Relaxed structures: CdZnSeTe

In CdZnSeTe, one Te atom in 9 (site 3 of 3) was replaced by P, As or Bi. All runs used one cell of 36 atoms, in which the atoms and the lattice relaxed.

CdZnSeTe (P3m1), relaxed in PBE (Quantum ESPRESSO):
{"group": "P3m1", "cell": {"a": 4.366, "c": 21.582}, "sites": [["Cd", "1b", "1/3", "2/3", 0.3327], ["Cd", "1c", "2/3", "1/3", 0.1657], ["Cd", "1c", "2/3", "1/3", 0.8347], ["Se", "1b", "1/3", "2/3", 0.1233], ["Se", "1c", "2/3", "1/3", 0.2898], ["Se", "1c", "2/3", "1/3", 0.6229], ["Te", "1b", "1/3", "2/3", 0.4652], ["Te", "1b", "1/3", "2/3", 0.7789], ["Te", "1c", "2/3", "1/3", 0.9662], ["Zn", "1b", "1/3", "2/3", 0.0082], ["Zn", "1b", "1/3", "2/3", 0.6548], ["Zn", "1c", "2/3", "1/3", 0.5075]]}

P substituting for Te (site 3 of 3) in CdZnSeTe (P3m1), 1 in 9, relaxed in PBE (Quantum ESPRESSO):
{"group": "P31m", "cell": {"a": 7.466, "c": 21.627}, "sites": [["Cd", "1a", 0, 0, 0.166], ["Cd", "1a", 0, 0, 0.8534], ["Cd", "2b", "1/3", "2/3", 0.1622], ["Cd", "2b", "1/3", "2/3", 0.8369], ["Cd", "3c", 0, 0.6645, 0.332], ["P", "1a", 0, 0, 0.9689], ["Se", "1a", 0, 0, 0.2898], ["Se", "1a", 0, 0, 0.6223], ["Se", "2b", "1/3", "2/3", 0.287], ["Se", "2b", "1/3", "2/3", 0.6243], ["Se", "3c", 0, 0.6694, 0.1196], ["Te", "2b", "1/3", "2/3", 0.9671], ["Te", "3c", 0, 0.6655, 0.4647], ["Te", "3c", 0, 0.679, 0.7804], ["Zn", "1a", 0, 0, 0.5071], ["Zn", "2b", "1/3", "2/3", 0.5089], ["Zn", "3c", 0, 0.6684, 0.6563], ["Zn", "3c", 0, 0.701, 0.0036]]}

As substituting for Te (site 3 of 3) in CdZnSeTe (P3m1), 1 in 9, relaxed in PBE (Quantum ESPRESSO):
{"group": "P31m", "cell": {"a": 7.487, "c": 21.666}, "sites": [["As", "1a", 0, 0, 0.9688], ["Cd", "1a", 0, 0, 0.1654], ["Cd", "1a", 0, 0, 0.8496], ["Cd", "2b", "1/3", "2/3", 0.164], ["Cd", "2b", "1/3", "2/3", 0.8363], ["Cd", "3c", 0, 0.6659, 0.3322], ["Se", "1a", 0, 0, 0.2893], ["Se", "1a", 0, 0, 0.6223], ["Se", "2b", "1/3", "2/3", 0.2882], ["Se", "2b", "1/3", "2/3", 0.6234], ["Se", "3c", 0, 0.6675, 0.121], ["Te", "2b", "1/3", "2/3", 0.9666], ["Te", "3c", 0, 0.6661, 0.4646], ["Te", "3c", 0, 0.6762, 0.7793], ["Zn", "1a", 0, 0, 0.5071], ["Zn", "2b", "1/3", "2/3", 0.508], ["Zn", "3c", 0, 0.6675, 0.6553], ["Zn", "3c", 0, 0.6905, 0.0055]]}

Bi substituting for Te (site 3 of 3) in CdZnSeTe (P3m1), 1 in 9, spin-polarized, relaxed in PBE (Quantum ESPRESSO):
{"group": "P31m", "cell": {"a": 7.543, "c": 21.734}, "sites": [["Bi", "1a", 0, 0, 0.9651], ["Cd", "1a", 0, 0, 0.1647], ["Cd", "1a", 0, 0, 0.8355], ["Cd", "2b", "1/3", "2/3", 0.1684], ["Cd", "2b", "1/3", "2/3", 0.8342], ["Cd", "3c", 0, 0.6687, 0.3333], ["Se", "1a", 0, 0, 0.2887], ["Se", "1a", 0, 0, 0.6225], ["Se", "2b", "1/3", "2/3", 0.2913], ["Se", "2b", "1/3", "2/3", 0.6214], ["Se", "3c", 0, 0.6635, 0.1246], ["Te", "2b", "1/3", "2/3", 0.9654], ["Te", "3c", 0, 0.6671, 0.7768], ["Te", "3c", 0, 0.6675, 0.4649], ["Zn", "1a", 0, 0, 0.508], ["Zn", "2b", "1/3", "2/3", 0.5068], ["Zn", "3c", 0, 0.6651, 0.6536], ["Zn", "3c", 0, 0.6658, 0.0103]]}
